Relaxed structures: In2Al4N5As

In In2Al4N5As, one In atom in 8 (site 2 of 2) was replaced by Er or Pb. All runs used one cell of 48 atoms, in which the atoms and the lattice relaxed.

In2Al4N5As (P3m1), relaxed in PBEsol:
{"group": "P3m1", "cell": {"a": 3.351, "c": 17.019}, "sites": [["Al", "1b", "1/3", "2/3", 0.0041], ["Al", "1b", "1/3", "2/3", 0.3221], ["Al", "1b", "1/3", "2/3", 0.6875], ["Al", "1c", "2/3", "1/3", 0.4651], ["As", "1b", "1/3", "2/3", 0.5415], ["In", "1c", "2/3", "1/3", 0.1631], ["In", "1c", "2/3", "1/3", 0.8456], ["N", "1b", "1/3", "2/3", 0.213], ["N", "1b", "1/3", "2/3", 0.8937], ["N", "1c", "2/3", "1/3", 0.0348], ["N", "1c", "2/3", "1/3", 0.3549], ["N", "1c", "2/3", "1/3", 0.7147]]}

Er substituting for In (site 2 of 2) in In2Al4N5As (P3m1), 1 in 8, spin-polarized, relaxed in PBEsol:
{"group": "P3m1", "cell": {"a": 6.702, "c": 17.076}, "sites": [["Al", "1a", 0, 0, 0.4645], ["Al", "1b", "1/3", "2/3", 0.0039], ["Al", "1b", "1/3", "2/3", 0.3224], ["Al", "1b", "1/3", "2/3", 0.6875], ["Al", "3d", 0.0004, 0.5002, 0.4659], ["Al", "3d", 0.3315, 0.1657, 0.0024], ["Al", "3d", 0.3327, 0.1663, 0.6878], ["Al", "3d", 0.3365, 0.1682, 0.3228], ["As", "1b", "1/3", "2/3", 0.5425], ["As", "3d", 0.332, 0.166, 0.542], ["Er", "1a", 0, 0, 0.163], ["In", "1a", 0, 0, 0.8468], ["In", "3d", 0.001, 0.5005, 0.8448], ["In", "3d", 0.5004, 0.0008, 0.1631], ["N", "1a", 0, 0, 0.0296], ["N", "1a", 0, 0, 0.3549], ["N", "1a", 0, 0, 0.7151], ["N", "1b", "1/3", "2/3", 0.2134], ["N", "1b", "1/3", "2/3", 0.8935], ["N", "3d", 0.0001, 0.5, 0.0342], ["N", "3d", 0.0002, 0.5001, 0.7143], ["N", "3d", 0.0013, 0.5006, 0.3565], ["N", "3d", 0.3357, 0.1679, 0.8921], ["N", "3d", 0.3392, 0.1696, 0.215]]}

Er substituting for In (site 2 of 2) in In2Al4N5As (P3m1), 1 in 8, spin-polarized, relaxed in r2SCAN:
{"group": "P3m1", "cell": {"a": 6.719, "c": 17.062}, "sites": [["Al", "1a", 0, 0, 0.465], ["Al", "1b", "1/3", "2/3", 0.0035], ["Al", "1b", "1/3", "2/3", 0.3229], ["Al", "1b", "1/3", "2/3", 0.6864], ["Al", "3d", 0.0004, 0.5002, 0.4663], ["Al", "3d", 0.3318, 0.1659, 0.0021], ["Al", "3d", 0.3328, 0.1664, 0.6865], ["Al", "3d", 0.3368, 0.1684, 0.3235], ["As", "1b", "1/3", "2/3", 0.5413], ["As", "3d", 0.3324, 0.1662, 0.5408], ["Er", "1a", 0, 0, 0.1646], ["In", "1a", 0, 0, 0.8461], ["In", "3d", 0.0009, 0.5004, 0.8447], ["In", "3d", 0.5003, 0.0007, 0.1636], ["N", "1a", 0, 0, 0.0312], ["N", "1a", 0, 0, 0.3552], ["N", "1a", 0, 0, 0.7141], ["N", "1b", "1/3", "2/3", 0.2141], ["N", "1b", "1/3", "2/3", 0.8937], ["N", "3d", 0.0001, 0.5, 0.0345], ["N", "3d", 0.0001, 0.5, 0.7137], ["N", "3d", 0.001, 0.5005, 0.3569], ["N", "3d", 0.3353, 0.1676, 0.8924], ["N", "3d", 0.3391, 0.1695, 0.2156]]}

Pb substituting for In (site 2 of 2) in In2Al4N5As (P3m1), 1 in 8, spin-polarized, relaxed in PBEsol:
{"group": "P3m1", "cell": {"a": 6.708, "c": 17.145}, "sites": [["Al", "1a", 0, 0, 0.4666], ["Al", "1b", "1/3", "2/3", 0.0034], ["Al", "1b", "1/3", "2/3", 0.3231], ["Al", "1b", "1/3", "2/3", 0.6865], ["Al", "3d", 0.0021, 0.5011, 0.4678], ["Al", "3d", 0.3312, 0.1656, 0.6879], ["Al", "3d", 0.3325, 0.1663, 0.9996], ["Al", "3d", 0.3372, 0.1686, 0.3254], ["As", "1b", "1/3", "2/3", 0.544], ["As", "3d", 0.3329, 0.1665, 0.543], ["In", "1a", 0, 0, 0.8507], ["In", "3d", 0.0022, 0.5011, 0.8429], ["In", "3d", 0.5007, 0.0014, 0.1632], ["N", "1a", 0, 0, 0.0133], ["N", "1a", 0, 0, 0.3574], ["N", "1a", 0, 0, 0.7166], ["N", "1b", "1/3", "2/3", 0.2139], ["N", "1b", "1/3", "2/3", 0.8927], ["N", "3d", 0.001, 0.5005, 0.7135], ["N", "3d", 0.0026, 0.5013, 0.3589], ["N", "3d", 0.3411, 0.1706, 0.8892], ["N", "3d", 0.3477, 0.1738, 0.2184], ["N", "3d", 0.5003, 0.0007, 0.0338], ["Pb", "1a", 0, 0, 0.1609]]}

Pb substituting for In (site 2 of 2) in In2Al4N5As (P3m1), 1 in 8, spin-polarized, relaxed in r2SCAN:
{"group": "P3m1", "cell": {"a": 6.718, "c": 17.151}, "sites": [["Al", "1a", 0, 0, 0.4671], ["Al", "1b", "1/3", "2/3", 0.0032], ["Al", "1b", "1/3", "2/3", 0.3234], ["Al", "1b", "1/3", "2/3", 0.6855], ["Al", "3d", 0.0017, 0.5008, 0.4684], ["Al", "3d", 0.3305, 0.1653, 0.6872], ["Al", "3d", 0.3319, 0.1659, 0.9987], ["Al", "3d", 0.3374, 0.1687, 0.3257], ["As", "1b", "1/3", "2/3", 0.5431], ["As", "3d", 0.3328, 0.1664, 0.5425], ["In", "1a", 0, 0, 0.8526], ["In", "3d", 0.0027, 0.5014, 0.8425], ["In", "3d", 0.5009, 0.0018, 0.1638], ["N", "1a", 0, 0, 0.0102], ["N", "1a", 0, 0, 0.3585], ["N", "1a", 0, 0, 0.7163], ["N", "1b", "1/3", "2/3", 0.2146], ["N", "1b", "1/3", "2/3", 0.8927], ["N", "3d", 0.0012, 0.5006, 0.7129], ["N", "3d", 0.0027, 0.5013, 0.36], ["N", "3d", 0.3431, 0.1716, 0.8887], ["N", "3d", 0.3484, 0.1742, 0.2195], ["N", "3d", 0.5002, 0.0005, 0.0337], ["Pb", "1a", 0, 0, 0.1614]]}
